Relaxed structures: BaWO4

In BaWO4, one W atom in 4 was replaced by Li, Co or Zn. All runs used one cell of 24 atoms, in which the atoms and the lattice relaxed.

Co substituting for W in BaWO4 (C2/c), 1 in 4, spin-polarized, relaxed in HSE06:
24
Lattice="-2.8316 -2.7857 -6.4144 2.8316 2.7857 -6.4144 5.6291 -5.5369 0" pbc="T T T"
Ba 5.61 -5.514 -12.822
O 1.512 -0.652 -10.627
O 4.141 -4.963 -10.468
Ba 5.638 -2.76 -9.59
O 3.472 -6.732 -8.718
O 2.14 -4.359 -8.718
O 3.482 -1.304 -8.634
O 2.164 1.321 -8.634
O 4.987 -4.19 -7.359
O 0.657 -1.314 -7.436
Ba 2.834 -2.791 -6.407
W 0.021 0 -6.42
W 5.625 0.017 -6.42
O 4.277 -0.623 -5.467
O 1.369 0.64 -5.467
O 4.332 -6.179 -5.413
O 1.28 -4.912 -5.413
O 1.303 -2.117 -4.213
O 4.303 -3.342 -4.053
W -0.009 -2.777 -3.217
Co 5.638 -2.76 -3.237
Ba 2.823 0.009 -3.25
O 2.158 -1.454 -1.021
O 3.456 -4.115 -0.944

Co substituting for W in BaWO4 (C2/c), 1 in 4, spin-polarized, relaxed in PBEsol (doubtful):
24
Lattice="-2.7694 -2.7673 -6.3333 2.7694 2.7673 -6.3333 5.541 -5.5368 0" pbc="T T T"
O 1.451 -0.668 -10.511
O 3.962 -4.861 -10.425
Co 2.771 -5.536 -9.49
Ba 5.54 -2.769 -9.477
O 3.447 -6.725 -8.553
O 2.096 -4.348 -8.553
O 3.439 -1.319 -8.508
O 2.101 1.318 -8.508
O 0.681 -1.317 -7.351
O 4.899 -4.191 -7.292
Ba 2.741 -8.27 -6.334
Ba 2.801 -2.803 -6.334
W 0.028 0.002 -6.334
W 5.512 -0.003 -6.334
O 4.163 -0.659 -5.376
O 1.376 0.658 -5.376
O 4.255 -6.202 -5.316
O 1.287 -4.87 -5.316
O 1.319 -2.1 -4.177
O 4.35 -3.444 -4.092
W 0.001 -2.768 -3.176
Ba 2.77 -0.001 -3.191
O 3.412 -4.114 -0.959
O 2.09 -1.452 -1.018

Co substituting for W in BaWO4 (C2/c), 1 in 4, spin-polarized, relaxed in r2SCAN:
24
Lattice="-2.828 -2.7763 -6.3868 2.828 2.7763 -6.3868 5.6254 -5.5218 0" pbc="T T T"
O 1.509 -0.661 -10.601
O 4.127 -4.969 -10.427
Co 2.805 -5.529 -9.56
Ba 5.633 -2.753 -9.561
O 3.514 -6.724 -8.637
O 2.096 -4.335 -8.637
O 3.49 -1.305 -8.593
O 2.15 1.32 -8.593
O 4.98 -4.178 -7.353
O 0.68 -1.316 -7.412
Ba 2.783 -8.266 -6.388
Ba 2.827 -2.793 -6.388
W 0.028 0.003 -6.4
W 5.613 0.013 -6.4
O 4.333 -6.16 -5.38
O 1.277 -4.899 -5.38
O 4.268 -0.642 -5.442
O 1.373 0.657 -5.442
O 1.303 -2.1 -4.214
O 4.311 -3.313 -4.04
W -0.008 -2.769 -3.21
Ba 2.82 0.008 -3.235
O 3.458 -4.105 -0.966
O 2.133 -1.445 -1.025

Zn substituting for W in BaWO4 (C2/c), 1 in 4, spin-polarized, relaxed in HSE06:
24
Lattice="-2.8369 -2.8466 -6.4626 2.8369 2.8466 -6.4626 5.6806 -5.7001 0" pbc="T T T"
O 4.318 -4.936 -10.71
O 1.523 -0.664 -10.673
W 2.839 -0.002 -9.678
Ba 5.679 -2.852 -9.632
O 3.619 -7.163 -8.695
O 2.065 -4.233 -8.695
O 3.499 -1.319 -8.684
O 2.178 1.315 -8.684
O 0.584 -1.281 -7.498
O 4.939 -4.349 -7.42
W 5.66 -5.663 -6.468
Ba -2.766 -2.866 -6.46
Ba 2.769 -2.831 -6.46
W 5.698 -0.041 -6.468
O 4.345 -0.697 -5.523
O 1.332 0.694 -5.523
O 4.395 -6.331 -5.419
O 1.289 -5.066 -5.419
O 4.203 -3.614 -4.247
O 1.317 -2.187 -4.21
Ba 2.839 -0.002 -3.3
Zn 5.679 -2.852 -3.245
O 3.581 -4.201 -0.957
O 2.256 -1.569 -1.035

Zn substituting for W in BaWO4 (C2/c), 1 in 4, spin-polarized, relaxed in PBEsol:
24
Lattice="-2.7985 -2.8021 -6.3061 2.7985 2.8021 -6.3061 5.6057 -5.6128 0" pbc="T T T"
O 4.164 -4.8 -10.454
O 1.497 -0.69 -10.454
Ba 5.604 -2.809 -9.399
W 2.801 -0.002 -9.444
O 3.622 -6.961 -8.489
O 1.988 -4.26 -8.489
O 3.489 -1.308 -8.437
O 2.113 1.303 -8.437
O 4.856 -4.266 -7.264
O 0.622 -1.286 -7.333
W 5.595 -5.575 -6.307
Ba -2.757 -2.766 -6.306
Ba 2.761 -2.843 -6.306
W 5.612 -0.042 -6.307
O 4.253 -0.725 -5.38
O 1.348 0.721 -5.38
O 4.329 -6.266 -5.247
O 1.281 -4.955 -5.247
O 4.244 -3.62 -4.148
O 1.306 -2.116 -4.148
Zn 5.604 -2.809 -3.17
Ba 2.801 -0.002 -3.217
O 3.553 -4.153 -0.957
O 2.181 -1.52 -1.027

Zn substituting for W in BaWO4 (C2/c), 1 in 4, spin-polarized, relaxed in r2SCAN:
24
Lattice="-2.8211 -2.8319 -6.4348 2.8211 2.8319 -6.4348 5.6486 -5.6702 0" pbc="T T T"
O 4.251 -4.888 -10.683
O 1.505 -0.666 -10.632
Ba 5.647 -2.837 -9.589
W 2.823 -0.002 -9.629
O 3.613 -7.083 -8.651
O 2.039 -4.254 -8.651
O 3.487 -1.321 -8.628
O 2.159 1.317 -8.628
O 0.579 -1.282 -7.478
O 4.897 -4.314 -7.396
W 5.626 -5.628 -6.44
Ba -2.746 -2.832 -6.433
Ba 2.749 -2.834 -6.433
W 5.668 -0.046 -6.44
O 4.304 -0.703 -5.502
O 1.341 0.7 -5.502
O 4.367 -6.302 -5.372
O 1.285 -5.035 -5.372
O 4.222 -3.617 -4.248
O 1.319 -2.169 -4.197
Ba 2.823 -0.002 -3.288
Zn 5.647 -2.837 -3.239
O 3.576 -4.191 -0.961
O 2.245 -1.553 -1.043
